Crystal record: Mg2CoPN4 (I-42m)

Mg2CoPN4 was modelled from Zn2MnPN4 (I-42m) by replacing Zn by Mg, then replacing Mn by Co.

How was it computed?
We optimised the atoms and lattice with plane-wave PBEsol in our DFT code, keeping the symmetry. For comparison we relaxed it with the machine-learned potential MACE-MPA-0.

Computing times, on virtual CPUs of a shared AMD EPYC server
Method | k-points | One run
PBEsol (our DFT code) | 6×6×5 | 1.9 min on 1 CPU
MS-B86bl (VASP) | 6×6×5 | not given
r2SCAN (VASP) | 6×6×5 | not given
HSE06 (our DFT code) | 6×6×5 | 1.7 min on 8 CPUs
MACE-MPA-0 | n/a | under 1 s on 1 CPU
One run is the wall time to compute the 16-atom cell from scratch, at fixed geometry with those k-points, plus any analysis of its bands, orbitals and charges, which differs between methods.

The formation energy's elemental references include orthorhombic P. Bulk Mg2CoPN4 was computed with one antiparallel order, which can lower its symmetry. At its relaxed geometry under PBEsol, the parallel order ends within 15 meV per magnetic atom, so the true order is left open.

What does the calculation predict?
Formation energy (eV/atom): PBEsol gives −0.518, MACE-MPA-0 gives −0.496
Volume per atom (Å³): PBEsol gives 10.86, MACE-MPA-0 gives 11.02
Bulk modulus (GPa): MACE-MPA-0 gives 169

It has no band gap in PBEsol. In VASP, PBEsol gives a formation energy of −0.561 eV/atom. PBEsol+DMFT in the program w2dynamics has no result, as it moved more charge than its fixed density allows.

What is known of its stability?
At 0 K, MACE-MPA-0 finds no imaginary vibration in a supercell of 64 atoms.

Where are the atoms?
The crystal is tetragonal (I-42m). Its 16-atom cell in extended XYZ format, in Å:
16
Lattice="-2.1811 2.1811 -4.565 2.1811 -2.1811 -4.565 -4.362 -4.362 0" pbc="T T T"
N 0.966 -0.966 -5.511
N -3.147 -3.147 -8.185
N -0.966 0.966 -5.511
N -3.396 -3.396 -3.619
N -3.396 -0.966 -5.511
N -0.966 -0.966 -3.619
N -0.966 -3.396 -5.511
N -1.215 -1.215 -8.185
P 0 0 -4.565
P -2.181 -2.181 0
Co 0 0 0
Co -2.181 -2.181 -4.565
Mg -2.181 -4.362 -6.847
Mg -4.362 -2.181 -6.847
Mg -2.181 0 -6.847
Mg 0 -2.181 -6.847